Relaxed structures: YMoB4

In YMoB4, one B atom in 32 (site 3 of 4) was replaced by Zn or In. All runs used one cell of 48 atoms, in which the atoms and the lattice relaxed.

YMoB4 (Pbam), relaxed in r2SCAN:
{"group": "Pbam", "cell": {"a": 6.027, "b": 11.637, "c": 3.622}, "sites": [["B", "4h", 0.0242, 0.6933, 0.5], ["B", "4h", 0.1139, 0.5474, 0.5], ["B", "4h", 0.1339, 0.9682, 0.5], ["B", "4h", 0.2141, 0.8142, 0.5], ["Mo", "4g", 0.1284, 0.4171, 0], ["Y", "4g", 0.127, 0.1496, 0]]}

YMoB4 (Pbam), relaxed in PBEsol:
{"group": "Pbam", "cell": {"a": 6.0, "b": 11.586, "c": 3.58}, "sites": [["B", "4h", 0.0233, 0.6936, 0.5], ["B", "4h", 0.1141, 0.5475, 0.5], ["B", "4h", 0.1334, 0.9679, 0.5], ["B", "4h", 0.2133, 0.8139, 0.5], ["Mo", "4g", 0.1292, 0.4168, 0], ["Y", "4g", 0.1268, 0.1499, 0]]}

YMoB4 (Pbam), relaxed in HSE06:
{"group": "Pbam", "cell": {"a": 6.007, "b": 11.602, "c": 3.601}, "sites": [["B", "4h", 0.0234, 0.6933, 0.5], ["B", "4h", 0.1136, 0.5473, 0.5], ["B", "4h", 0.1342, 0.968, 0.5], ["B", "4h", 0.2147, 0.8145, 0.5], ["Mo", "4g", 0.1278, 0.4174, 0], ["Y", "4g", 0.1276, 0.1493, 0]]}

Zn substituting for B (site 3 of 4) in YMoB4 (Pbam), 1 in 32, relaxed in r2SCAN:
48
Lattice="-6.0915 0.0145 -3.6199 6.0915 -0.0145 -3.6199 0.0281 -11.7425 0" pbc="T T T"
B -0.977 -11.194 -5.43
B 2.49 -11.126 -5.43
B -1.345 -9.484 -5.43
B 2.943 -9.447 -5.43
B -0.148 -8.123 -5.43
B 1.759 -8.048 -5.43
B -0.676 -6.431 -5.43
B 2.244 -6.254 -5.43
B -2.205 -5.496 -5.43
B 0.707 -5.348 -5.43
B -1.707 -3.695 -5.43
B 0.192 -3.655 -5.43
B 1.387 -2.353 -5.43
B -2.864 -2.268 -5.43
B -2.379 -0.516 -5.43
Zn 0.702 -0.389 -5.43
Y 5.292 -1.823 -3.664
Mo 3.842 -10.751 -3.631
Mo -2.25 -10.736 -3.608
Y 0.789 -9.951 -3.603
Y -5.302 -9.937 -3.636
Y -2.259 -7.613 -3.62
Y 3.833 -7.627 -3.619
Mo -5.295 -6.832 -3.621
Mo 0.797 -6.847 -3.618
Mo -0.758 -4.913 -3.621
Mo 5.334 -4.927 -3.619
Y -3.799 -4.122 -3.621
Y 2.293 -4.136 -3.619
Y -0.799 -1.809 -3.576
Mo -3.781 -0.994 -3.645
Mo 2.31 -1.009 -3.595
B -0.781 -11.37 -1.81
B 2.35 -11.18 -1.81
B -1.263 -9.537 -1.81
B 2.883 -9.462 -1.81
B -0.126 -8.13 -1.81
B 1.748 -8.047 -1.81
B -0.673 -6.427 -1.81
B 2.245 -6.252 -1.81
B -2.206 -5.499 -1.81
B 0.712 -5.325 -1.81
B -1.701 -3.705 -1.81
B 0.176 -3.623 -1.81
B -2.868 -2.283 -1.81
B 1.324 -2.198 -1.81
B -2.333 -0.547 -1.81
B 0.818 -0.377 -1.81

Zn substituting for B (site 3 of 4) in YMoB4 (Pbam), 1 in 32, relaxed in PBEsol:
48
Lattice="-6.0625 0.0154 -3.578 6.0625 -0.0154 -3.578 0.0297 -11.6944 0" pbc="T T T"
B -0.966 -11.14 -5.367
B 2.475 -11.087 -5.367
B -1.331 -9.437 -5.367
B 2.931 -9.406 -5.367
B -0.138 -8.093 -5.367
B 1.755 -8.02 -5.367
B -0.673 -6.405 -5.367
B 2.237 -6.232 -5.367
B -2.197 -5.47 -5.367
B 0.706 -5.323 -5.367
B -1.703 -3.676 -5.367
B 0.183 -3.633 -5.367
B -2.852 -2.264 -5.367
B 1.381 -2.344 -5.367
B -2.361 -0.518 -5.367
Zn 0.69 -0.391 -5.367
Mo -2.233 -10.686 -3.565
Mo 3.829 -10.702 -3.591
Y -5.276 -9.891 -3.596
Y 0.787 -9.906 -3.56
Y -2.25 -7.584 -3.578
Y 3.813 -7.599 -3.578
Mo -5.264 -6.807 -3.579
Mo 0.799 -6.822 -3.577
Mo -0.759 -4.888 -3.579
Mo 5.304 -4.903 -3.577
Y -3.777 -4.101 -3.58
Y 2.285 -4.117 -3.576
Y 5.266 -1.821 -3.624
Mo -3.765 -0.995 -3.605
Mo 2.297 -1.011 -3.551
Y -0.796 -1.806 -3.532
B -0.773 -11.319 -1.789
B 2.343 -11.135 -1.789
B -1.253 -9.497 -1.789
B 2.876 -9.422 -1.789
B -0.12 -8.1 -1.789
B 1.746 -8.018 -1.789
B -0.671 -6.402 -1.789
B 2.238 -6.23 -1.789
B -2.198 -5.473 -1.789
B 0.71 -5.303 -1.789
B -1.698 -3.686 -1.789
B 0.17 -3.605 -1.789
B -2.854 -2.275 -1.789
B 1.312 -2.195 -1.789
B -2.322 -0.548 -1.789
B 0.81 -0.382 -1.789

In substituting for B (site 3 of 4) in YMoB4 (Pbam), 1 in 32, relaxed in r2SCAN:
48
Lattice="-6.1207 0.0235 -3.6458 6.1207 -0.0235 -3.6458 0.0455 -11.8049 0" pbc="T T T"
B 2.578 -11.176 -5.469
B -1.045 -11.135 -5.469
B -1.368 -9.474 -5.469
B 2.973 -9.491 -5.469
B -0.149 -8.148 -5.469
B 1.774 -8.088 -5.469
B -0.668 -6.46 -5.469
B 2.263 -6.297 -5.469
B -2.203 -5.522 -5.469
B 0.72 -5.39 -5.469
B -1.691 -3.72 -5.469
B 0.218 -3.703 -5.469
B 1.457 -2.463 -5.469
B -2.839 -2.282 -5.469
B -2.382 -0.482 -5.469
In 0.65 -0.425 -5.469
Mo 3.867 -10.797 -3.657
Y -5.31 -9.938 -3.687
Y -3.804 -4.153 -3.655
Y 5.278 -1.902 -3.746
Mo -3.765 -1 -3.728
Mo -2.254 -10.773 -3.634
Y 0.811 -9.961 -3.604
Y 3.857 -7.665 -3.647
Y -2.263 -7.642 -3.644
Mo -5.314 -6.858 -3.647
Mo 0.807 -6.881 -3.645
Mo 5.375 -4.972 -3.645
Mo -0.746 -4.948 -3.647
Y 2.317 -4.176 -3.636
Mo 2.356 -1.023 -3.563
Y -0.843 -1.879 -3.546
B -0.764 -11.434 -1.823
B 2.37 -11.227 -1.823
B -1.261 -9.587 -1.823
B 2.899 -9.504 -1.823
B -0.121 -8.164 -1.823
B 1.759 -8.081 -1.823
B -0.666 -6.461 -1.823
B 2.264 -6.29 -1.823
B -2.207 -5.532 -1.823
B 0.724 -5.362 -1.823
B -1.699 -3.745 -1.823
B 0.197 -3.661 -1.823
B -2.878 -2.3 -1.823
B 1.341 -2.225 -1.823
B -2.345 -0.544 -1.823
B 0.818 -0.375 -1.823

In substituting for B (site 3 of 4) in YMoB4 (Pbam), 1 in 32, relaxed in PBEsol:
48
Lattice="-6.0813 0.0224 -3.6038 6.0813 -0.0224 -3.6038 0.0431 -11.766 0" pbc="T T T"
B -1.046 -11.077 -5.406
B 2.551 -11.143 -5.406
B 2.957 -9.455 -5.406
B -1.362 -9.424 -5.406
B -0.139 -8.121 -5.406
B 1.77 -8.062 -5.406
B -0.667 -6.436 -5.406
B 2.252 -6.278 -5.406
B -2.195 -5.501 -5.406
B 0.717 -5.37 -5.406
B -1.69 -3.711 -5.406
B 0.203 -3.686 -5.406
B 1.445 -2.451 -5.406
B -2.823 -2.283 -5.406
B -2.354 -0.488 -5.406
In 0.63 -0.423 -5.406
Y 5.248 -1.909 -3.705
Mo -3.743 -1.006 -3.689
Mo 3.85 -10.754 -3.624
Mo -2.231 -10.732 -3.584
Y -5.276 -9.896 -3.647
Y 0.805 -9.918 -3.56
Y -2.253 -7.619 -3.601
Y 3.828 -7.641 -3.606
Mo 0.803 -6.863 -3.603
Mo -5.278 -6.841 -3.605
Mo 5.334 -4.95 -3.604
Mo -0.747 -4.928 -3.603
Y 2.305 -4.16 -3.595
Y -3.776 -4.137 -3.612
Y -0.833 -1.887 -3.502
Mo 2.338 -1.029 -3.518
B -0.76 -11.387 -1.802
B 2.359 -11.19 -1.802
B -1.249 -9.553 -1.802
B 2.882 -9.474 -1.802
B -0.118 -8.139 -1.802
B 1.752 -8.057 -1.802
B -0.666 -6.441 -1.802
B 2.253 -6.276 -1.802
B -2.198 -5.508 -1.802
B 0.72 -5.348 -1.802
B -1.696 -3.731 -1.802
B 0.19 -3.651 -1.802
B -2.859 -2.292 -1.802
B 1.325 -2.225 -1.802
B -2.332 -0.551 -1.802
B 0.812 -0.384 -1.802

In substituting for B (site 3 of 4) in YMoB4 (Pbam), 1 in 32, relaxed in HSE06:
48
Lattice="-6.099 0.0244 -3.6268 6.099 -0.0244 -3.6268 0.0472 -11.7652 0" pbc="T T T"
B -1.044 -11.1 -5.44
B 2.573 -11.142 -5.44
B 2.97 -9.461 -5.44
B -1.366 -9.445 -5.44
B -0.139 -8.123 -5.44
B 1.763 -8.061 -5.44
B -0.665 -6.438 -5.44
B 2.251 -6.278 -5.44
B -2.191 -5.5 -5.44
B 0.716 -5.372 -5.44
B -1.68 -3.71 -5.44
B 0.211 -3.689 -5.44
B 1.454 -2.447 -5.44
B -2.836 -2.274 -5.44
B -2.375 -0.484 -5.44
In 0.648 -0.421 -5.44
Y -5.288 -9.906 -3.671
Y 5.258 -1.889 -3.726
Mo -3.746 -0.994 -3.702
Mo 3.85 -10.766 -3.636
Mo -2.249 -10.742 -3.618
Y 0.811 -9.93 -3.583
Y -2.252 -7.611 -3.623
Y 3.847 -7.636 -3.63
Mo 0.798 -6.855 -3.626
Mo -5.301 -6.831 -3.628
Mo 5.36 -4.96 -3.626
Mo -0.739 -4.936 -3.628
Y 2.308 -4.164 -3.617
Y -3.791 -4.14 -3.636
Mo 2.353 -1.019 -3.551
Y -0.841 -1.864 -3.528
B -0.761 -11.39 -1.813
B 2.369 -11.192 -1.813
B -1.259 -9.559 -1.813
B 2.894 -9.474 -1.813
B -0.114 -8.135 -1.813
B 1.752 -8.05 -1.813
B -0.663 -6.438 -1.813
B 2.254 -6.271 -1.813
B -2.196 -5.51 -1.813
B 0.72 -5.345 -1.813
B -1.688 -3.735 -1.813
B 0.191 -3.65 -1.813
B -2.867 -2.293 -1.813
B 1.343 -2.213 -1.813
B -2.336 -0.542 -1.813
B 0.821 -0.379 -1.813
